Crystal record: Hf4NbC3N2 (Imm2)

The starting structure is that of HfC (Fm-3m), with 2/5 of the C replaced by N and 1/5 of the Hf replaced by Nb in one ordered arrangement.

How was it computed?
r2SCAN: meta-GGA DFT (VASP), gave the structure
PBEsol: plane-wave DFT (VASP), relaxed for itself
PET-OMAD-S: machine-learned potential, relaxed for itself

Computing times, on virtual CPUs of a shared Intel Xeon server
Method | k-points | One run
r2SCAN (VASP) | 9×9×9 | not given
r2SCAN (GPAW) | 9×9×9 | 33 min on 8 CPUs
PBEsol (VASP) | 9×9×9 | not given
PET-OMAD-S | n/a | under 1 s on 1 CPU
One run is the wall time to compute the 10-atom cell from scratch, at fixed geometry with those k-points, plus any analysis of its bands, orbitals and charges, which differs between methods.

The formation energy's elemental references include diamond-cubic C. The density of states is a broadened average over interpolated bands, and can be 20% or more from the value at the Fermi level itself.

Where are the atoms?
The crystal is orthorhombic, Imm2 (No. 44), with a = 3.239 Å, b = 4.536 Å, c = 16.134 Å. Its sites are C 2b (0, 1/2, 0.3994), 2b (1/2, 0, 0.3009), 2b (1/2, 0, 0.0997); N 2b (0, 1/2, 0.0035), 2b (0, 1/2, 0.1981); Nb 2a (0, 0, 0.3966); Hf 2a (0, 0, 0.9992), 2a (0, 0, 0.8027), 2a (0, 0, 0.2016), 2a (0, 0, 0.5983).

What does the calculation predict?
Property | r2SCAN | PBEsol | PET-OMAD-S
Formation energy (eV/atom) | −1.455 | −1.365 | −1.358
Volume per atom (Å³) | 11.85 | 11.64 | 11.67
Bulk modulus (GPa) | n/a | 277 | 249
Density of states at E_F (states/eV per atom) | 0.25 | 0.26 | n/a
Shear modulus (GPa) | n/a | 199 | 168
Debye temperature from elasticity (K) | n/a | 581 | 535
Highest phonon at Γ (cm⁻¹) | n/a | 642 | 644

It has no band gap in r2SCAN, and the states at the Fermi level are mainly Hf d and Nb d.

What is known of its stability?
At 0 K, PBEsol finds no imaginary vibration at the zone centre.